Computed properties of CoRuCu2 (I-4m2)

This crystal was modelled from CoNiCu2 (I-4m2; itself made from Ni by substitution) by replacing Ni by Ru.

We optimised the atoms and lattice with plane-wave PBEsol in GPAW, keeping the symmetry. For comparison we relaxed it with the machine-learned potential MACE-MPA-0.

Computing times, on virtual CPUs of a shared server
Method | k-points | One run
PBEsol (GPAW) | 14×14×14 | 3.3 min on 8 CPUs
MACE-MPA-0 | n/a | under 1 s on 1 CPU
One run is the wall time to compute the 4-atom cell from scratch, at fixed geometry with those k-points, plus any analysis of its bands, orbitals and charges, which differs between methods.

The density of states is a broadened average over interpolated bands, and can be 20% or more from the value at the Fermi level itself. The Fermi velocity is from interpolated bands, which at times puts it 10 to 20% too low. The spins were started parallel, and another order may lie lower.

Property | PBEsol | MACE-MPA-0
Formation energy (eV/atom) | 0.270 | 0.242
Spin moment per atom (μB) | 0.62 | n/a
Volume per atom (Å³) | 11.79 | 12.26
Bulk modulus (GPa) | n/a | 180
Density of states at E_F (states/eV per atom) | 1.04 | n/a
Mean Fermi velocity (10⁵ m/s) | 1.9 | n/a

It has no band gap in PBEsol, and the states at the Fermi level are mainly Co d and Ru d. Local-orbital PBE in the program CP2K disagrees on the spin moment per atom, giving 0.00 μB.

At 0 K, MACE-MPA-0 finds no imaginary vibration in a supercell of 32 atoms. In PBEsol it is unstable against its elements.

data_CoRuCu2
_symmetry_space_group_name_H-M 'I-4m2'
_symmetry_Int_Tables_number 119
_cell_length_a 3.654
_cell_length_b 3.654
_cell_length_c 7.065
_cell_angle_alpha 90
_cell_angle_beta 90
_cell_angle_gamma 90
loop_
_atom_site_label
_atom_site_fract_x
_atom_site_fract_y
_atom_site_fract_z
Co1 0 0.5 0.25
Ru1 0 0 0
Cu1 0 0 0.5
Cu2 0.5 0 0.25